Relaxed structures: MnAl2Te4

In MnAl2Te4, one Al atom in 8 was replaced by Ge or Pb. All runs used one cell of 28 atoms, in which the atoms and the lattice relaxed.

MnAl2Te4 (I-42m), spin-polarized, relaxed in PBE (VASP):
{"group": "I-42m", "cell": {"a": 5.986, "c": 12.567}, "sites": [["Al", "4d", 0, 0.5, 0.25], ["Mn", "2a", 0, 0, 0], ["Te", "8i", 0.2335, 0.2335, 0.3788]]}

Ge substituting for Al in MnAl2Te4 (I-42m), 1 in 8, spin-polarized, relaxed in PBE (VASP):
28
Lattice="6.0066 -6.0059 0 6.0081 6.0074 0 6.0074 0.0007 12.5378" pbc="T T T"
Te 7.663 -4.455 1.457
Te 4.351 -1.55 1.457
Te 10.414 -1.598 1.523
Te 7.609 1.6 1.523
Ge 6.007 -3.003 3.139
Al 3.004 0 3.132
Al 9.011 0.001 3.134
Al 6.008 3.004 3.134
Te 4.603 1.402 4.744
Te 7.412 4.606 4.744
Te 7.465 -1.344 4.813
Te 10.557 1.346 4.813
Mn 9.034 -2.997 6.274
Mn 8.988 2.999 6.274
Te 10.622 -1.402 7.799
Te 7.4 1.404 7.799
Te 13.432 1.41 7.777
Te 10.598 4.6 7.777
Al 12.014 -3.002 9.423
Al 9.011 0.001 9.403
Al 15.018 0.002 9.403
Al 12.015 3.005 9.385
Te 10.417 -4.419 11.028
Te 7.607 -1.608 11.009
Te 13.612 -1.585 11.028
Te 10.415 1.611 11.009
Mn 12.01 0.022 12.533
Mn 12.021 5.988 12.533

Pb substituting for Al in MnAl2Te4 (I-42m), 1 in 8, spin-polarized, relaxed in PBE (VASP):
28
Lattice="6.0523 -6.0512 0 6.0545 6.0534 0 6.0534 0.0011 12.5902" pbc="T T T"
Te 7.82 -4.579 1.287
Te 4.286 -1.471 1.287
Te 10.485 -1.588 1.576
Te 7.676 1.591 1.576
Al 3.027 0.001 3.07
Al 6.054 3.027 3.147
Pb 6.053 -3.025 3.157
Al 9.08 0.002 3.218
Te 4.616 1.404 4.716
Te 7.492 4.65 4.716
Te 7.618 -1.251 5.011
Te 10.543 1.254 5.011
Mn 9.16 -3.036 6.324
Mn 9 3.04 6.324
Te 13.562 1.417 7.793
Te 10.653 4.64 7.793
Te 10.72 -1.438 7.885
Te 7.44 1.442 7.885
Al 9.08 0.002 9.443
Al 15.134 0.003 9.441
Al 12.107 3.028 9.36
Al 12.106 -3.024 9.527
Te 7.639 -1.638 11.002
Te 10.521 1.641 11.002
Te 10.491 -4.478 11.091
Te 13.721 -1.569 11.091
Mn 12.12 0.079 12.561
Mn 12.095 5.978 12.561
